Crystal record: Fe4Co3Pd (Cmmm)

The starting structure is that of CoFe (Pm-3m), with 1/4 of the Co replaced by Pd in one ordered arrangement.

PBE: plane-wave DFT (GPAW), gave the structure
MACE-MPA-0: machine-learned potential, relaxed for itself
r2SCAN: meta-GGA DFT (VASP), relaxed for itself

Computing times, on virtual CPUs of a shared server
Method | k-points | One run
PBE (GPAW) | 8×8×14 | 7.4 min on 8 CPUs
r2SCAN (VASP) | 8×8×14 | not given
MACE-MPA-0 | n/a | under 1 s on 1 CPU
One run is the wall time to compute the 8-atom cell from scratch, at fixed geometry with those k-points, plus any analysis of its bands, orbitals and charges, which differs between methods.

The density of states is a broadened average over interpolated bands, and can be 20% or more from the value at the Fermi level itself. The spins were started parallel, and another order may lie lower.

The crystal is orthorhombic (Cmmm). Its primitive cell in fractional coordinates:
a, b, c = 6.473, 6.473, 2.889 Å; α, β, γ = 90°, 90°, 126.12°
Fe 0.8982 0.6366 0
Fe 0.6366 0.8982 0
Fe 0.3634 0.1018 0
Fe 0.1018 0.3634 0
Co 0.2561 0.7439 0.5
Co 0 0 0.5
Co 0.7439 0.2561 0.5
Pd 0.5 0.5 0.5

Property | Method and value
Formation energy (eV/atom) | PBE gives −0.010, MACE-MPA-0 gives −0.010
Spin moment per atom (μB) | PBE gives 2.13, r2SCAN gives 2.27
Volume per atom (Å³) | PBE gives 12.23, MACE-MPA-0 gives 12.27, r2SCAN gives 12.07
Bulk modulus (GPa) | MACE-MPA-0 gives 193
Density of states at E_F (states/eV per atom) | PBE gives 0.97, r2SCAN gives 0.73

It has no band gap in PBE, and the states at the Fermi level are mainly Fe d.

At 0 K, MACE-MPA-0 finds no imaginary vibration in a supercell of 16 atoms.